Crystal record: In3GaSb4 (Cm)

This crystal was derived from In3GaAs4 (Cm; itself made from InAs by substitution) by replacing As by Sb.

How was it computed?
The DFT code relaxed the cell in PBE, with the DFT code's soft PAW datasets, plane waves to 420 eV, Gaussian smearing of 0.02 eV. A copy was also relaxed with the machine-learned potential MACE-MPA-0 and r2SCAN.

Computing times, on virtual CPUs of a shared Intel Xeon (Granite Rapids) server
Method | k-points | One run
PBE | 6×4×6 | 3.5 min on 1 CPU
r2SCAN | 6×4×6 | 2.5 min on 2 CPUs
HSEsol | 4×2×4 | 3.5 min on 4 CPUs
MACE-MPA-0 | n/a | under 1 s on 1 CPU
One run is the wall time to compute the 8-atom cell from scratch, at fixed geometry with those k-points, plus any analysis of its bands, orbitals and charges, which differs between methods.

Where are the atoms?
The crystal is monoclinic (Cm). Its primitive cell in fractional coordinates:
a, b, c = 4.609, 7.975, 8.879 Å; α, β, γ = 116.78°, 105.04°, 90°
Ga 0.9997 0.3357 0.9993
Sb 0.5558 0.2341 0.1117
Sb 0.3122 0.6424 0.6243
Sb 0.0631 0.7187 0.1262
Sb 0.8195 0.1553 0.639
In 0.7457 0.4115 0.4913
In 0.5002 0.8319 0.0005
In 0.2528 0.9194 0.5057

In has 4 Sb at 2.83 to 2.89 Å; Ga has 4 Sb at 2.72 to 2.76 Å.

What does the calculation predict?
Formation energy (eV/atom): PBE gives −0.108, MACE-MPA-0 gives −0.127, r2SCAN gives −0.215
Volume per atom (Å³): PBE gives 34.85, MACE-MPA-0 gives 34.43, r2SCAN gives 33.60
Bulk modulus (GPa): PBE gives 38, MACE-MPA-0 gives 42
Highest TO phonon at Γ (cm⁻¹): PBE gives 185, MACE-MPA-0 gives 189

It has no band gap in PBE.

What is known of its stability?
At 0 K, PBE finds no imaginary vibration at the zone centre.